Monoclinic MnCo3B4 from first principles

MnCo3B4 was derived from FeB (Pnma) by replacing Fe by Co, then replacing 25% of the Co by Mn in an ordered pattern.

How was it computed?
Structure relaxed by PBEsol in a DFT program. Relaxed separately: the machine-learned potential SevenNet-0.

Computing times, on virtual CPUs of a shared Intel Xeon (Granite Rapids) server
Method | k-points | One run
PBEsol | 7×12×10 | 2.8 min on 6 CPUs
SevenNet-0 | n/a | under 1 s on 1 CPU
One run is the wall time to compute the 8-atom cell from scratch, at fixed geometry with those k-points, plus any analysis of its bands, orbitals and charges, which differs between methods.

The formation energy's elemental references include antiferromagnetic fcc Mn. Bulk MnCo3B4 was computed with parallel spins. At its relaxed geometry under PBEsol, the lower of two antiparallel starts ends within 15 meV per magnetic atom, so the true order is left open.

What does the calculation predict?
Formation energy (eV/atom): PBEsol gives −0.455, SevenNet-0 gives −0.431
Spin moment per atom (μB): PBEsol gives 0.22
Volume per atom (Å³): PBEsol gives 7.66, SevenNet-0 gives 7.86
Bulk modulus (GPa): SevenNet-0 gives 294

It has no band gap in PBEsol, and the states at the Fermi level are mainly Co d and Mn d.

What has been measured?
The measured saturation moment per atom is 0.2646 μB (Fries, 2017; on samples of about this composition whose sites are disordered; it includes the orbital moment), while PBEsol gives 0.22 μB.

What is known of its stability?
At 0 K, SevenNet-0 finds no imaginary vibration in a supercell of 64 atoms. Its PBEsol energy of mixing from CoB and MnB in the Pnma structure is +45 meV/atom.

Where are the atoms?
The crystal is monoclinic (Pm). Its primitive cell in JSON:
{"lattice_angstrom": [[5.1819, 0.0, 0.018], [0.0, 3.0201, 0.0], [0.0135, 0.0, 3.915]], "species": ["B", "B", "B", "B", "Mn", "Co", "Co", "Co"], "fractional": [[0.0319, 0.25, 0.8741], [0.9611, 0.75, 0.1171], [0.471, 0.75, 0.3815], [0.5363, 0.25, 0.6282], [0.1789, 0.25, 0.3712], [0.825, 0.75, 0.6233], [0.3202, 0.75, 0.8778], [0.6755, 0.25, 0.1269]]}